Computed properties of Ti4AuC2Sb (P-6m2)

The starting structure is a calculated one from the Open Quantum Materials Database.

Structure relaxed by r2SCAN in our DFT code. Also run on that structure: the hybrid HSE06 (our DFT code). Relaxed separately: PBEsol (our DFT code) and the machine-learned potential PET-OMat-S.

Computing times, on virtual CPUs of a shared AMD EPYC server
Method | k-points | One run
r2SCAN (our DFT code) | 14×14×3 | 58 s on 1 CPU
r2SCAN (VASP) | 14×14×3 | not given
PBEsol (our DFT code) | 14×14×3 | 31 s on 1 CPU
r2SCAN+SOC (our DFT code) | 14×14×3 | 1.9 min on 1 CPU
MVS (VASP) | 14×14×3 | not given
HSE06 (our DFT code) | 13×13×3 | 38 s on 8 CPUs
PET-OMat-S | n/a | under 1 s on 1 CPU
One run is the wall time to compute the 8-atom cell from scratch, at fixed geometry with those k-points, plus any analysis of its bands, orbitals and charges, which differs between methods.

The formation energy's elemental references include diamond-cubic C. HSE06 tends to make a metal's bands too wide and its moments too large, so a GGA is often nearer to measurement. The density of states is a broadened average over interpolated bands, and can be 20% or more from the value at the Fermi level itself.

Hexagonal, P-6m2 (No. 187), with a = 3.147 Å, c = 13.397 Å
C 2h (1/3, 2/3, 0.2485)
Ti 2i (2/3, 1/3, 0.3327), 2g (0, 0, 0.1642)
Sb 1b (0, 0, 1/2)
Au 1e (2/3, 1/3, 0)

At 0 K, PBEsol finds no imaginary vibration at the zone centre.

Property | r2SCAN | HSE06 | PBEsol | PET-OMat-S
Formation energy (eV/atom) | −0.778 | n/a | −0.740 | −0.692
Volume per atom (Å³) | 14.37 | n/a | 14.01 | 14.58
Bulk modulus (GPa) | n/a | n/a | 163 | 140
Density of states at E_F (states/eV per atom) | 0.58 | 0.43 | 0.61 | n/a
Shear modulus (GPa) | n/a | n/a | 67 | 64
Debye temperature from elasticity (K) | n/a | n/a | 403 | 394
Highest phonon at Γ (cm⁻¹) | n/a | n/a | 618 | 595

It has no band gap in r2SCAN, and the states at the Fermi level are mainly Ti d. It has none in HSE06 either.